Crystal record: Sc6SeTe8 (P3m1)

This crystal was built from Sb6SeTe8 (P3m1; itself made from Sb2Te3 by substitution) by replacing Sb by Sc.

We optimised the atoms and lattice with plane-wave r2SCAN+rVV10 in VASP, keeping the symmetry. We then ran the hybrid HSE06 (VASP) on the result. For comparison we relaxed it with rev-vdW-DF2 (VASP).

Computing times, on virtual CPUs of a shared Intel Xeon server
Method | k-points | One run
r2SCAN+rVV10 (VASP) | 9×9×1 | 7.3 min on 16 CPUs
rev-vdW-DF2 (VASP) | 9×9×1 | 3.3 min on 8 CPUs
CAM-B3LYP (VASP) | 5×5×1 | 16 min on 16 CPUs
HSE06 (VASP) | 5×5×1 | 18 min on 16 CPUs
One run is the wall time to compute the 15-atom cell from scratch, at fixed geometry with those k-points, plus any analysis of its bands, orbitals and charges, which differs between methods.

Spin-orbit coupling is left out of the properties listed below, though the crystal holds Te.

The crystal is trigonal (P3m1). Its primitive cell in extended XYZ format, in Å:
15
Lattice="4.1051 0 0 -2.0525 3.5551 0 0 0 30.318" pbc="T T T"
Se 0 0 6.826
Sc 0 0 18.284
Sc 0 0 11.87
Sc 2.053 1.185 28.516
Sc 2.053 1.185 22.105
Sc 0 2.37 8.006
Sc 0 2.37 2.02
Te 0 0 23.653
Te 0 0 0.108
Te 2.053 1.185 3.567
Te 2.053 1.185 16.736
Te 2.053 1.185 9.956
Te 0 2.37 13.418
Te 0 2.37 26.967
Te 0 2.37 20.194

Property | Method and value
Band gap (eV) | r2SCAN+rVV10 gives 0.71, HSE06 gives 1.10, rev-vdW-DF2 gives 0.29
Formation energy (eV/atom) | r2SCAN+rVV10 gives −1.443, rev-vdW-DF2 gives −1.248
Volume per atom (Å³) | r2SCAN+rVV10 gives 29.50, rev-vdW-DF2 gives 28.90
Harmonic-mean electron mass (m_e) | r2SCAN+rVV10 gives 0.528

In r2SCAN+rVV10 the gap is indirect; the valence edge is mainly Te p; the conduction edge is mainly Sc d. CAM-B3LYP typically makes a semiconductor's gap 2.5 eV too wide. The hybrid CAM-B3LYP in the program VASP disagrees on the band gap, giving 3.68 eV. TASK in the program GPAW has no result, as it didn't converge within the allowed steps.